Relaxed structures: Na3HoCl6

Films of Na3HoCl6 with (010) faces were cut to different thicknesses. Each has the bulk's composition, and bare surfaces. The in-plane lattice was held at the bulk's, and all atoms relaxed.

The (010) surface of Na3HoCl6 (P21/c), 3.6 Å film, spin-polarized, relaxed in PBEsol:
10
Lattice="6.7649 0.0004 0 -0.1989 10.0569 0 0 0 15.8684" pbc="T T F"
Cl 1.121 5.19 6.543
Cl 1.169 0.712 6.992
Cl 4.177 2.289 7.184
Na 6.669 3.158 7.625
Ho 3.382 0 7.934
Na 3.283 5.029 7.934
Na -0.103 6.899 8.244
Cl 2.389 7.769 8.684
Cl 5.397 9.346 8.876
Cl 5.445 4.868 9.325

The (010) surface of Na3HoCl6 (P21/c), 7.2 Å film, spin-polarized, relaxed in PBEsol:
20
Lattice="6.7649 0.0004 0 -0.1989 10.0569 0 0 0 19.4872" pbc="T T F"
Cl 2.121 9.359 6.315
Cl 3.829 2.378 7.137
Na 0.39 7.477 7.299
Na 6.571 2.341 7.764
Cl 5.636 9.665 7.905
Cl 0.749 4.939 8.319
Ho 3.363 0.151 8.483
Na 3.285 4.342 8.959
Cl 1.896 8.065 9.378
Cl 1.608 1.569 9.747
Cl 4.891 6.597 9.74
Cl 5.378 3.037 10.109
Na 6.568 9.371 10.528
Ho 6.646 5.18 11.004
Cl 4.032 9.968 11.169
Cl 2.353 4.636 11.582
Na 3.089 7.369 11.723
Na 3.872 2.449 12.188
Cl 0.348 7.407 12.35
Cl 5.603 4.33 13.172
